Monoclinic Ga3AlN2SbP from first principles

This crystal was modelled from Ga3AlN2P2 (Cm; itself made from GaN by substitution) by making a 2 + 2 superlattice of P and Sb (100) planes (on the ordered crystal's own axes).

How was it computed?
VASP relaxed the cell in PBEsol, with PBE PAW potentials (N, Al, P, Ga_d, Sb), a 520 eV cutoff, Gaussian smearing of 0.1 eV. A copy was also relaxed with the machine-learned potential MACE-MPA-0.

Computing times, on virtual CPUs of a shared Intel Xeon server
Method | k-points | One run
PBEsol (VASP) | 10×6×3 | 3.3 min on 6 CPUs
r2SCAN (VASP) | 10×6×3 | 3.1 min on 16 CPUs
MACE-MPA-0 | n/a | under 1 s on 1 CPU
One run is the wall time to compute the 16-atom cell from scratch, at fixed geometry with those k-points, plus any analysis of its bands, orbitals and charges, which differs between methods.

An atom moved by 1.7 Å as the cell relaxed, so its bonds may not be those that it was built with. The cell's proportions changed by 34% as it relaxed. The formation energy's elemental references include orthorhombic P. The density of states is a broadened average over interpolated bands, and can be 20% or more from the value at the Fermi level itself.

Where are the atoms?
The crystal is monoclinic (Pm). Its primitive cell in extended XYZ format, in Å:
16
Lattice="0 -3.2618 0 -6.2014 0 -0.6735 -1.3337 0 -13.6961" pbc="T T T"
N -2.779 0 -0.384
N -5.539 -1.631 -6.215
N -4.347 0 -8.68
N -1.517 -1.631 -2.885
Al -4.463 -1.631 -9.515
Al -2.295 0 -3.525
Sb -1.356 -1.631 -12.565
Sb -1.038 -1.631 -9.332
P -2.378 0 -5.834
P -4.634 0 -3.201
Ga -3.979 0 -12.001
Ga -5.87 -1.631 -4.3
Ga -0.961 -1.631 -6.693
Ga -4.62 0 -0.91
Ga -4.531 0 -6.8
Ga -1.77 -1.631 -0.898

What does the calculation predict?
Property | Method and value
Formation energy (eV/atom) | PBEsol gives −0.253, MACE-MPA-0 gives −0.240
Volume per atom (Å³) | PBEsol gives 17.13, MACE-MPA-0 gives 17.91
Density of states within 0.4 eV of E_F (states/eV per atom) | PBEsol gives 0.18

It has no band gap in PBEsol, and the states at the Fermi level are mainly P p, Sb p and N p.

What is known of its stability?
At 0 K, MACE-MPA-0 finds it unstable against strain.